Relaxed structures: AgNiO2

In AgNiO2, one Ag atom in 8 was replaced by Mg, Co or Cd. All runs used one cell of 32 atoms, in which the atoms and the lattice relaxed.

AgNiO2 (P63/mmc), spin-polarized, relaxed in r2SCAN:
{"group": "P6_3/mmc", "cell": {"a": 2.924, "c": 12.223}, "sites": [["Ag", "2c", "1/3", "2/3", 0.25], ["Ni", "2a", 0, 0, 0], ["O", "4f", "1/3", "2/3", 0.0797]]}

Mg substituting for Ag in AgNiO2 (P63/mmc), 1 in 8, spin-polarized, relaxed in r2SCAN:
{"group": "P-6m2", "cell": {"a": 5.882, "c": 12.101}, "sites": [["Ag", "1f", "2/3", "1/3", 0.5], ["Ag", "3j", 0.5005, 0.0011, 0], ["Ag", "3k", 0.1656, 0.3312, 0.5], ["Mg", "1a", 0, 0, 0], ["Ni", "2h", "1/3", "2/3", 0.249], ["Ni", "6n", 0.332, 0.166, 0.2478], ["O", "2g", 0, 0, 0.1583], ["O", "2i", "2/3", "1/3", 0.3306], ["O", "6n", 0.1637, 0.3274, 0.3276], ["O", "6n", 0.5017, 0.0034, 0.169]]}

Mg substituting for Ag in AgNiO2 (P63/mmc), 1 in 8, spin-polarized, relaxed in PBEsol:
{"group": "P-6m2", "cell": {"a": 5.836, "c": 12.06}, "sites": [["Ag", "1f", "2/3", "1/3", 0.5], ["Ag", "3j", 0.5001, 0.0001, 0], ["Ag", "3k", 0.1664, 0.3328, 0.5], ["Mg", "1a", 0, 0, 0], ["Ni", "2h", "1/3", "2/3", 0.2492], ["Ni", "6n", 0.3319, 0.166, 0.2482], ["O", "2g", 0, 0, 0.163], ["O", "2i", "2/3", "1/3", 0.3285], ["O", "6n", 0.1658, 0.3317, 0.3276], ["O", "6n", 0.5002, 0.0004, 0.1699]]}

Co substituting for Ag in AgNiO2 (P63/mmc), 1 in 8, spin-polarized, relaxed in r2SCAN:
{"group": "P-6m2", "cell": {"a": 5.847, "c": 12.143}, "sites": [["Ag", "1f", "2/3", "1/3", 0.5], ["Ag", "3j", 0.5016, 0.0032, 0], ["Ag", "3k", 0.1645, 0.329, 0.5], ["Co", "1a", 0, 0, 0], ["Ni", "2h", "1/3", "2/3", 0.249], ["Ni", "6n", 0.3335, 0.1668, 0.2478], ["O", "2g", 0, 0, 0.1462], ["O", "2i", "2/3", "1/3", 0.3345], ["O", "6n", 0.1598, 0.3196, 0.3258], ["O", "6n", 0.5052, 0.0104, 0.171]]}

Co substituting for Ag in AgNiO2 (P63/mmc), 1 in 8, spin-polarized, relaxed in PBEsol (doubtful):
{"group": "P-6m2", "cell": {"a": 5.785, "c": 12.073}, "sites": [["Ag", "1f", "2/3", "1/3", 0.5], ["Ag", "3j", 0.5005, 0.001, 0], ["Ag", "3k", 0.1654, 0.3307, 0.5], ["Co", "1a", 0, 0, 0], ["Ni", "2h", "1/3", "2/3", 0.2489], ["Ni", "6n", 0.3321, 0.1661, 0.2468], ["O", "2g", 0, 0, 0.1471], ["O", "2i", "2/3", "1/3", 0.3329], ["O", "6n", 0.1622, 0.3243, 0.3252], ["O", "6n", 0.5026, 0.0052, 0.1706]]}

Cd substituting for Ag in AgNiO2 (P63/mmc), 1 in 8, spin-polarized, relaxed in r2SCAN:
{"group": "P-6m2", "cell": {"a": 5.88, "c": 12.197}, "sites": [["Ag", "1f", "2/3", "1/3", 0.5], ["Ag", "3j", 0.0008, 0.5004, 0], ["Ag", "3k", 0.1671, 0.3342, 0.5], ["Cd", "1a", 0, 0, 0], ["Ni", "2h", "1/3", "2/3", 0.2495], ["Ni", "6n", 0.3341, 0.1671, 0.2502], ["O", "2g", 0, 0, 0.17], ["O", "2i", "2/3", "1/3", 0.3298], ["O", "6n", 0.0027, 0.5013, 0.1692], ["O", "6n", 0.1682, 0.3364, 0.3297]]}

Cd substituting for Ag in AgNiO2 (P63/mmc), 1 in 8, spin-polarized, relaxed in PBEsol (doubtful):
{"group": "P-6m2", "cell": {"a": 5.821, "c": 12.192}, "sites": [["Ag", "1f", "2/3", "1/3", 0.5], ["Ag", "3j", 0, 0.5, 0], ["Ag", "3k", 0.1671, 0.3342, 0.5], ["Cd", "1a", 0, 0, 0], ["Ni", "2h", "1/3", "2/3", 0.25], ["Ni", "6n", 0.3339, 0.167, 0.2511], ["O", "2g", 0, 0, 0.1748], ["O", "2i", "2/3", "1/3", 0.3291], ["O", "6n", 0.0017, 0.5009, 0.171], ["O", "6n", 0.1681, 0.3362, 0.3297]]}
